Relaxed structures: InGa4BP6

In InGa4BP6, every P atom was replaced by As or Sb. Each began in the structure of InGa4BP6, and the atoms and the lattice relaxed within its symmetry.

InGa4BP6 (P3m1), relaxed in PBEsol (our DFT code):
{"group": "P3m1", "cell": {"a": 3.793, "c": 18.776}, "sites": [["B", "1a", 0, 0, 0.0007], ["Ga", "1a", 0, 0, 0.5077], ["Ga", "1b", "1/3", "2/3", 0.1481], ["Ga", "1b", "1/3", "2/3", 0.6759], ["Ga", "1c", "2/3", "1/3", 0.8441], ["In", "1c", "2/3", "1/3", 0.33], ["P", "1a", 0, 0, 0.1046], ["P", "1a", 0, 0, 0.6326], ["P", "1b", "1/3", "2/3", 0.272], ["P", "1b", "1/3", "2/3", 0.8009], ["P", "1c", "2/3", "1/3", 0.4642], ["P", "1c", "2/3", "1/3", 0.9694]]}

InGa4BP6 (P3m1), relaxed in r2SCAN+D3(BJ) (our DFT code):
{"group": "P3m1", "cell": {"a": 3.791, "c": 18.75}, "sites": [["B", "1a", 0, 0, 0.0009], ["Ga", "1a", 0, 0, 0.5078], ["Ga", "1b", "1/3", "2/3", 0.1483], ["Ga", "1b", "1/3", "2/3", 0.6758], ["Ga", "1c", "2/3", "1/3", 0.8437], ["In", "1c", "2/3", "1/3", 0.3301], ["P", "1a", 0, 0, 0.105], ["P", "1a", 0, 0, 0.6326], ["P", "1b", "1/3", "2/3", 0.272], ["P", "1b", "1/3", "2/3", 0.8006], ["P", "1c", "2/3", "1/3", 0.4645], ["P", "1c", "2/3", "1/3", 0.9687]]}

InGa4BP6 (P3m1), relaxed in LDA (CP2K):
{"group": "P3m1", "cell": {"a": 3.769, "c": 18.656}, "sites": [["B", "1a", 0, 0, 0.0007], ["Ga", "1a", 0, 0, 0.5077], ["Ga", "1b", "1/3", "2/3", 0.1481], ["Ga", "1b", "1/3", "2/3", 0.6759], ["Ga", "1c", "2/3", "1/3", 0.844], ["In", "1c", "2/3", "1/3", 0.33], ["P", "1a", 0, 0, 0.1046], ["P", "1a", 0, 0, 0.6326], ["P", "1b", "1/3", "2/3", 0.272], ["P", "1b", "1/3", "2/3", 0.8008], ["P", "1c", "2/3", "1/3", 0.4643], ["P", "1c", "2/3", "1/3", 0.9692]]}

InGa4BAs6 (P3m1), relaxed in PBEsol (our DFT code):
{"group": "P3m1", "cell": {"a": 3.951, "c": 19.529}, "sites": [["As", "1a", 0, 0, 0.1057], ["As", "1a", 0, 0, 0.6323], ["As", "1b", "1/3", "2/3", 0.273], ["As", "1b", "1/3", "2/3", 0.8005], ["As", "1c", "2/3", "1/3", 0.4639], ["As", "1c", "2/3", "1/3", 0.969], ["B", "1a", 0, 0, 0.0001], ["Ga", "1a", 0, 0, 0.5073], ["Ga", "1b", "1/3", "2/3", 0.1488], ["Ga", "1b", "1/3", "2/3", 0.6755], ["Ga", "1c", "2/3", "1/3", 0.8436], ["In", "1c", "2/3", "1/3", 0.3302]]}

InGa4BAs6 (P3m1), relaxed in LDA (CP2K):
{"group": "P3m1", "cell": {"a": 3.927, "c": 19.394}, "sites": [["As", "1a", 0, 0, 0.1057], ["As", "1a", 0, 0, 0.6324], ["As", "1b", "1/3", "2/3", 0.273], ["As", "1b", "1/3", "2/3", 0.8006], ["As", "1c", "2/3", "1/3", 0.464], ["As", "1c", "2/3", "1/3", 0.969], ["B", "1a", 0, 0, 0], ["Ga", "1a", 0, 0, 0.5073], ["Ga", "1b", "1/3", "2/3", 0.1487], ["Ga", "1b", "1/3", "2/3", 0.6755], ["Ga", "1c", "2/3", "1/3", 0.8436], ["In", "1c", "2/3", "1/3", 0.3302]]}

InGa4BSb6 (P3m1), relaxed in PBEsol (our DFT code):
{"group": "P3m1", "cell": {"a": 4.266, "c": 21.052}, "sites": [["B", "1a", 0, 0, 0.9992], ["Ga", "1a", 0, 0, 0.5066], ["Ga", "1b", "1/3", "2/3", 0.1501], ["Ga", "1b", "1/3", "2/3", 0.675], ["Ga", "1c", "2/3", "1/3", 0.8432], ["In", "1c", "2/3", "1/3", 0.3305], ["Sb", "1a", 0, 0, 0.1071], ["Sb", "1a", 0, 0, 0.6318], ["Sb", "1b", "1/3", "2/3", 0.2747], ["Sb", "1b", "1/3", "2/3", 0.8002], ["Sb", "1c", "2/3", "1/3", 0.4633], ["Sb", "1c", "2/3", "1/3", 0.9685]]}

InGa4BSb6 (P3m1), relaxed in r2SCAN+D3(BJ) (our DFT code):
{"group": "P3m1", "cell": {"a": 4.265, "c": 21.036}, "sites": [["B", "1a", 0, 0, 0.9993], ["Ga", "1a", 0, 0, 0.5067], ["Ga", "1b", "1/3", "2/3", 0.1502], ["Ga", "1b", "1/3", "2/3", 0.6748], ["Ga", "1c", "2/3", "1/3", 0.8428], ["In", "1c", "2/3", "1/3", 0.3306], ["Sb", "1a", 0, 0, 0.1075], ["Sb", "1a", 0, 0, 0.6319], ["Sb", "1b", "1/3", "2/3", 0.2747], ["Sb", "1b", "1/3", "2/3", 0.8], ["Sb", "1c", "2/3", "1/3", 0.4636], ["Sb", "1c", "2/3", "1/3", 0.9679]]}

InGa4BSb6 (P3m1), relaxed in LDA (CP2K):
{"group": "P3m1", "cell": {"a": 4.233, "c": 20.868}, "sites": [["B", "1a", 0, 0, 0.9993], ["Ga", "1a", 0, 0, 0.5066], ["Ga", "1b", "1/3", "2/3", 0.1502], ["Ga", "1b", "1/3", "2/3", 0.6748], ["Ga", "1c", "2/3", "1/3", 0.8429], ["In", "1c", "2/3", "1/3", 0.3305], ["Sb", "1a", 0, 0, 0.1073], ["Sb", "1a", 0, 0, 0.6318], ["Sb", "1b", "1/3", "2/3", 0.2749], ["Sb", "1b", "1/3", "2/3", 0.8001], ["Sb", "1c", "2/3", "1/3", 0.4634], ["Sb", "1c", "2/3", "1/3", 0.9682]]}

InGa4BAs6 (P3m1), held on the lattice of InGa4BP6, relaxed in r2SCAN (our DFT code):
{"group": "P3m1", "cell": {"a": 3.809, "c": 18.822}, "sites": [["As", "1a", 0, 0, 0.1055], ["As", "1a", 0, 0, 0.6327], ["As", "1b", "1/3", "2/3", 0.2722], ["As", "1b", "1/3", "2/3", 0.8004], ["As", "1c", "2/3", "1/3", 0.4648], ["As", "1c", "2/3", "1/3", 0.9685], ["B", "1a", 0, 0, 0.9983], ["Ga", "1a", 0, 0, 0.5081], ["Ga", "1b", "1/3", "2/3", 0.1485], ["Ga", "1b", "1/3", "2/3", 0.6759], ["Ga", "1c", "2/3", "1/3", 0.8435], ["In", "1c", "2/3", "1/3", 0.3317]]}

InGa4BAs6 (P3m1), held on the lattice of InGa4BP6, relaxed in PBEsol (our DFT code):
{"group": "P3m1", "cell": {"a": 3.793, "c": 18.776}, "sites": [["As", "1a", 0, 0, 0.1049], ["As", "1a", 0, 0, 0.6327], ["As", "1b", "1/3", "2/3", 0.2719], ["As", "1b", "1/3", "2/3", 0.8007], ["As", "1c", "2/3", "1/3", 0.4646], ["As", "1c", "2/3", "1/3", 0.9691], ["B", "1a", 0, 0, 0.9978], ["Ga", "1a", 0, 0, 0.5081], ["Ga", "1b", "1/3", "2/3", 0.1483], ["Ga", "1b", "1/3", "2/3", 0.6761], ["Ga", "1c", "2/3", "1/3", 0.844], ["In", "1c", "2/3", "1/3", 0.3318]]}

InGa4BAs6 (P3m1), held on the lattice of InGa4BP6, relaxed in LDA (CP2K):
{"group": "P3m1", "cell": {"a": 3.769, "c": 18.656}, "sites": [["As", "1a", 0, 0, 0.1047], ["As", "1a", 0, 0, 0.6328], ["As", "1b", "1/3", "2/3", 0.2719], ["As", "1b", "1/3", "2/3", 0.8008], ["As", "1c", "2/3", "1/3", 0.4647], ["As", "1c", "2/3", "1/3", 0.9692], ["B", "1a", 0, 0, 0.9977], ["Ga", "1a", 0, 0, 0.5082], ["Ga", "1b", "1/3", "2/3", 0.1481], ["Ga", "1b", "1/3", "2/3", 0.6762], ["Ga", "1c", "2/3", "1/3", 0.8441], ["In", "1c", "2/3", "1/3", 0.3317]]}
